Relaxed structures: TaNbN2

In TaNbN2, one Ta atom in 8 was replaced by Hf or W. All runs used one cell of 32 atoms, in which the atoms and the lattice relaxed.

Hf substituting for Ta in TaNbN2 (P-6m2), 1 in 8, relaxed in PBE (VASP):
{"group": "P3m1", "cell": {"a": 5.927, "c": 11.566}, "sites": [["Hf", "1a", 0, 0, 0.8745], ["N", "1b", "1/3", "2/3", 0.0002], ["N", "1b", "1/3", "2/3", 0.2501], ["N", "1b", "1/3", "2/3", 0.4996], ["N", "1b", "1/3", "2/3", 0.7503], ["N", "3d", 0.3338, 0.1669, 0.2502], ["N", "3d", 0.3338, 0.1669, 0.4995], ["N", "3d", 0.3357, 0.1679, 0.0026], ["N", "3d", 0.3362, 0.1681, 0.7476], ["Nb", "1a", 0, 0, 0.3754], ["Nb", "1a", 0, 0, 0.624], ["Nb", "3d", 0.0002, 0.5001, 0.3754], ["Nb", "3d", 0.5006, 0.0011, 0.6244], ["Ta", "1a", 0, 0, 0.126], ["Ta", "3d", 0.0003, 0.5001, 0.8746], ["Ta", "3d", 0.5005, 0.0011, 0.1256]]}

W substituting for Ta in TaNbN2 (P-6m2), 1 in 8, relaxed in PBE (VASP):
{"group": "P3m1", "cell": {"a": 5.904, "c": 11.547}, "sites": [["N", "1b", "1/3", "2/3", 0.2491], ["N", "1b", "1/3", "2/3", 0.5001], ["N", "1b", "1/3", "2/3", 0.7514], ["N", "1b", "1/3", "2/3", 0.9992], ["N", "3d", 0.3319, 0.1659, 0.7527], ["N", "3d", 0.3323, 0.1662, 0.9981], ["N", "3d", 0.3329, 0.1664, 0.5005], ["N", "3d", 0.3329, 0.1664, 0.2488], ["Nb", "1a", 0, 0, 0.3754], ["Nb", "1a", 0, 0, 0.6251], ["Nb", "3d", 0.0008, 0.5004, 0.6248], ["Nb", "3d", 0.5001, 0.0001, 0.3754], ["Ta", "1a", 0, 0, 0.1249], ["Ta", "3d", 0.0008, 0.5004, 0.1252], ["Ta", "3d", 0.5005, 0.0011, 0.8746], ["W", "1a", 0, 0, 0.8748]]}
